Relaxed structures: PbBi2S4

Biaxial strain was applied to PbBi2S4 in the (0001) plane. Positive strain is tensile. Indices refer to the conventional cell of the ordered crystal (R-3m). The atoms and the rest of the lattice relaxed, so that the only stress is the imposed one.

PbBi2S4 (R-3m), relaxed in rev-vdW-DF2 (VASP):
{"group": "R-3m", "cell": {"a": 4.078, "c": 38.157}, "sites": [["Bi", "6c", 0, 0, 0.4287], ["Pb", "3a", 0, 0, 0], ["S", "6c", 0, 0, 0.1325], ["S", "6c", 0, 0, 0.2865]]}

PbBi2S4 (R-3m), relaxed in vdW-DF-C09 (SIESTA):
{"group": "R-3m", "cell": {"a": 4.084, "c": 37.32}, "sites": [["Bi", "6c", 0, 0, 0.4302], ["Pb", "3a", 0, 0, 0], ["S", "6c", 0, 0, 0.1356], ["S", "6c", 0, 0, 0.2857]]}

PbBi2S4 (R-3m), -1% biaxial strain in the (0001) plane, relaxed in r2SCAN+rVV10 (VASP):
{"group": "R-3m", "cell": {"a": 4.023, "c": 38.835}, "sites": [["Bi", "6c", 0, 0, 0.4278], ["Pb", "3a", 0, 0, 0], ["S", "6c", 0, 0, 0.131], ["S", "6c", 0, 0, 0.2869]]}

PbBi2S4 (R-3m), -1% biaxial strain in the (0001) plane, relaxed in rev-vdW-DF2 (VASP):
{"group": "R-3m", "cell": {"a": 4.038, "c": 38.581}, "sites": [["Bi", "6c", 0, 0, 0.4285], ["Pb", "3a", 0, 0, 0], ["S", "6c", 0, 0, 0.1325], ["S", "6c", 0, 0, 0.2865]]}

PbBi2S4 (R-3m), -1% biaxial strain in the (0001) plane, relaxed in vdW-DF-C09 (SIESTA):
{"group": "R-3m", "cell": {"a": 4.042, "c": 37.75}, "sites": [["Bi", "6c", 0, 0, 0.43], ["Pb", "3a", 0, 0, 0], ["S", "6c", 0, 0, 0.1356], ["S", "6c", 0, 0, 0.2857]]}

PbBi2S4 (R-3m), -2% biaxial strain in the (0001) plane, relaxed in r2SCAN+rVV10 (VASP):
{"group": "R-3m", "cell": {"a": 3.982, "c": 39.235}, "sites": [["Bi", "6c", 0, 0, 0.4276], ["Pb", "3a", 0, 0, 0], ["S", "6c", 0, 0, 0.1311], ["S", "6c", 0, 0, 0.287]]}

PbBi2S4 (R-3m), -2% biaxial strain in the (0001) plane, relaxed in rev-vdW-DF2 (VASP):
{"group": "R-3m", "cell": {"a": 3.997, "c": 38.998}, "sites": [["Bi", "6c", 0, 0, 0.4283], ["Pb", "3a", 0, 0, 0], ["S", "6c", 0, 0, 0.1325], ["S", "6c", 0, 0, 0.2866]]}

PbBi2S4 (R-3m), -2% biaxial strain in the (0001) plane, relaxed in vdW-DF-C09 (SIESTA):
{"group": "R-3m", "cell": {"a": 4.001, "c": 38.181}, "sites": [["Bi", "6c", 0, 0, 0.4298], ["Pb", "3a", 0, 0, 0], ["S", "6c", 0, 0, 0.1356], ["S", "6c", 0, 0, 0.2858]]}

PbBi2S4 (R-3m), -3% biaxial strain in the (0001) plane, relaxed in r2SCAN+rVV10 (VASP):
{"group": "R-3m", "cell": {"a": 3.942, "c": 39.645}, "sites": [["Bi", "6c", 0, 0, 0.4275], ["Pb", "3a", 0, 0, 0], ["S", "6c", 0, 0, 0.1311], ["S", "6c", 0, 0, 0.287]]}

PbBi2S4 (R-3m), -3% biaxial strain in the (0001) plane, relaxed in rev-vdW-DF2 (VASP):
{"group": "R-3m", "cell": {"a": 3.956, "c": 39.403}, "sites": [["Bi", "6c", 0, 0, 0.4282], ["Pb", "3a", 0, 0, 0], ["S", "6c", 0, 0, 0.1325], ["S", "6c", 0, 0, 0.2866]]}

PbBi2S4 (R-3m), -3% biaxial strain in the (0001) plane, relaxed in vdW-DF-C09 (SIESTA):
{"group": "R-3m", "cell": {"a": 3.961, "c": 38.606}, "sites": [["Bi", "6c", 0, 0, 0.4296], ["Pb", "3a", 0, 0, 0], ["S", "6c", 0, 0, 0.1355], ["S", "6c", 0, 0, 0.2859]]}

PbBi2S4 (R-3m), -3% biaxial strain in the (0001) plane, other dimensions held, relaxed in r2SCAN+rVV10 (VASP):
{"group": "R-3m", "cell": {"a": 3.942, "c": 38.42}, "sites": [["Bi", "6c", 0, 0, 0.4291], ["Pb", "3a", 0, 0, 0], ["S", "6c", 0, 0, 0.1336], ["S", "6c", 0, 0, 0.2862]]}

PbBi2S4 (R-3m), -3% biaxial strain in the (0001) plane, other dimensions held, relaxed in rev-vdW-DF2 (VASP):
{"group": "R-3m", "cell": {"a": 3.956, "c": 38.157}, "sites": [["Bi", "6c", 0, 0, 0.4298], ["Pb", "3a", 0, 0, 0], ["S", "6c", 0, 0, 0.1351], ["S", "6c", 0, 0, 0.2858]]}

PbBi2S4 (R-3m), -3% biaxial strain in the (0001) plane, other dimensions held, relaxed in vdW-DF-C09 (SIESTA):
{"group": "R-3m", "cell": {"a": 3.961, "c": 37.315}, "sites": [["Bi", "6c", 0, 0, 0.431], ["Pb", "3a", 0, 0, 0], ["S", "6c", 0, 0, 0.1378], ["S", "6c", 0, 0, 0.2852]]}
